Relaxed structures: WN

In WN, one W atom in 18 was replaced by Co or Ni. All runs used one cell of 36 atoms, in which the atoms and the lattice relaxed.

Co substituting for W in WN (P-6m2), 1 in 18, relaxed in r2SCAN:
36
Lattice="4.2693 2.4649 -5.7769 4.2693 -2.4649 5.7769 0 -4.9298 -5.7769" pbc="T T T"
W 4.27 -2.466 -8.732
N 2.831 -3.297 -7.199
N 5.708 -3.297 -7.199
N 4.27 -0.805 -7.198
W 4.27 -2.466 -5.835
W 2.834 -4.935 -5.742
W 5.706 -4.935 -5.742
W 1.414 -2.475 -5.742
W 7.126 -2.475 -5.742
W 2.85 0.012 -5.741
W 5.69 0.012 -5.741
N 2.843 -3.29 -4.356
N 5.697 -3.29 -4.356
N 4.27 -0.818 -4.356
W 4.27 -2.466 -2.953
W 2.856 -4.928 -2.859
W 5.684 -4.928 -2.859
W 1.431 -2.46 -2.859
W 7.109 -2.46 -2.859
W 2.845 -0.011 -2.859
W 5.694 -0.011 -2.859
N 4.27 -5.703 -1.477
N 2.859 -3.281 -1.465
N 5.681 -3.281 -1.465
N 1.466 -0.847 -1.477
N 4.27 -0.837 -1.464
N 7.073 -0.847 -1.477
W 4.27 -2.466 -0.06
N 4.27 -5.727 1.546
N 2.859 -3.281 1.453
N 5.68 -3.281 1.453
N 1.446 -0.836 1.546
N 4.27 -0.837 1.454
N 7.094 -0.836 1.546
W 4.27 -2.466 2.846
Co 4.27 -2.465 5.237

Co substituting for W in WN (P-6m2), 1 in 18, relaxed in PBEsol:
36
Lattice="4.2532 2.4557 -5.7477 4.2532 -2.4557 5.7477 0 -4.911 -5.7476" pbc="T T T"
W 4.254 -2.456 -8.686
N 2.819 -3.285 -7.162
N 5.688 -3.285 -7.162
N 4.254 -0.8 -7.162
W 4.254 -2.457 -5.804
W 2.821 -4.918 -5.714
W 5.686 -4.918 -5.714
W 1.406 -2.466 -5.714
W 7.102 -2.466 -5.714
W 2.838 0.015 -5.714
W 5.669 0.015 -5.714
N 2.831 -3.278 -4.334
N 5.676 -3.278 -4.334
N 4.254 -0.814 -4.334
W 4.254 -2.456 -2.934
W 2.844 -4.909 -2.846
W 5.664 -4.909 -2.846
W 1.425 -2.451 -2.846
W 7.083 -2.451 -2.846
W 2.835 -0.009 -2.846
W 5.673 -0.009 -2.846
N 4.254 -5.683 -1.469
N 2.847 -3.269 -1.456
N 5.661 -3.269 -1.456
N 1.46 -0.844 -1.469
N 4.254 -0.832 -1.456
N 7.048 -0.844 -1.469
W 4.254 -2.457 -0.056
N 2.848 -3.268 1.444
N 5.659 -3.268 1.444
N 4.254 -0.834 1.444
N 4.254 -5.709 1.531
N 1.437 -0.831 1.531
N 7.07 -0.831 1.531
W 4.254 -2.457 2.838
Co 4.254 -2.457 5.23

Co substituting for W in WN (P-6m2), 1 in 18, relaxed in HSE06:
36
Lattice="4.2472 2.4525 -5.7617 4.2472 -2.4525 5.7617 0 -4.9037 -5.7611" pbc="T T T"
W 4.248 -2.453 -8.714
N 2.818 -3.278 -7.193
N 5.677 -3.278 -7.193
N 4.248 -0.801 -7.194
W 4.248 -2.453 -5.84
W 2.828 -4.907 -5.716
W 5.668 -4.907 -5.716
W 1.413 -2.455 -5.716
W 7.083 -2.455 -5.716
W 2.832 0.004 -5.716
W 5.663 0.004 -5.716
N 2.829 -3.272 -4.348
N 5.666 -3.272 -4.348
N 4.248 -0.815 -4.35
W 4.248 -2.453 -2.977
W 2.847 -4.902 -2.84
W 5.648 -4.902 -2.84
W 1.426 -2.441 -2.84
W 7.069 -2.441 -2.84
W 2.827 -0.016 -2.84
W 5.669 -0.016 -2.84
N 4.248 -5.678 -1.457
N 2.845 -3.262 -1.46
N 5.65 -3.262 -1.46
N 1.455 -0.84 -1.455
N 4.248 -0.834 -1.46
N 7.041 -0.84 -1.455
W 4.248 -2.454 -0.098
N 4.248 -5.691 1.547
N 2.837 -3.268 1.458
N 5.659 -3.268 1.458
N 1.444 -0.835 1.547
N 4.248 -0.823 1.458
N 7.051 -0.835 1.547
W 4.248 -2.453 2.794
Co 4.248 -2.453 5.196

Ni substituting for W in WN (P-6m2), 1 in 18, relaxed in r2SCAN:
{"group": "R3m", "cell": {"a": 8.551, "c": 17.289}, "sites": [["N", "9b", 0.1035, 0.5518, 0.5792], ["N", "9b", 0.1064, 0.5532, 0.7544], ["N", "9b", 0.1095, 0.5548, 0.2523], ["N", "9b", 0.1098, 0.2195, 0.2494], ["N", "9b", 0.1103, 0.2207, 0.4195], ["N", "9b", 0.1109, 0.5554, 0.4164], ["Ni", "3a", 0, 0, 0.9753], ["W", "3a", 0, 0, 0.1607], ["W", "3a", 0, 0, 0.3295], ["W", "3a", 0, 0, 0.4994], ["W", "3a", 0, 0, 0.6653], ["W", "3a", 0, 0, 0.833], ["W", "18c", 0.0003, 0.3348, 0.0021], ["W", "18c", 0.0021, 0.3337, 0.1684]]}

Ni substituting for W in WN (P-6m2), 1 in 18, relaxed in PBEsol:
{"group": "R3m", "cell": {"a": 8.518, "c": 17.206}, "sites": [["N", "9b", 0.104, 0.552, 0.5796], ["N", "9b", 0.1066, 0.5533, 0.7542], ["N", "9b", 0.1095, 0.5547, 0.2523], ["N", "9b", 0.11, 0.2199, 0.2494], ["N", "9b", 0.1104, 0.2208, 0.419], ["N", "9b", 0.1105, 0.5553, 0.4164], ["Ni", "3a", 0, 0, 0.9759], ["W", "3a", 0, 0, 0.161], ["W", "3a", 0, 0, 0.3297], ["W", "3a", 0, 0, 0.4992], ["W", "3a", 0, 0, 0.6654], ["W", "3a", 0, 0, 0.8328], ["W", "18c", 0.0004, 0.3329, 0.3354], ["W", "18c", 0.0021, 0.3339, 0.1685]]}

Ni substituting for W in WN (P-6m2), 1 in 18, relaxed in HSE06:
{"group": "R3m", "cell": {"a": 8.518, "c": 17.201}, "sites": [["N", "9b", 0.1023, 0.5512, 0.5787], ["N", "9b", 0.1055, 0.5527, 0.7542], ["N", "9b", 0.1091, 0.2182, 0.2485], ["N", "9b", 0.1093, 0.5546, 0.2528], ["N", "9b", 0.1106, 0.2211, 0.4209], ["N", "9b", 0.111, 0.5555, 0.4165], ["Ni", "3a", 0, 0, 0.9745], ["W", "3a", 0, 0, 0.1596], ["W", "3a", 0, 0, 0.3276], ["W", "3a", 0, 0, 0.4992], ["W", "3a", 0, 0, 0.6652], ["W", "3a", 0, 0, 0.8332], ["W", "18c", 0.0006, 0.3367, 0.0024], ["W", "18c", 0.0023, 0.334, 0.1686]]}
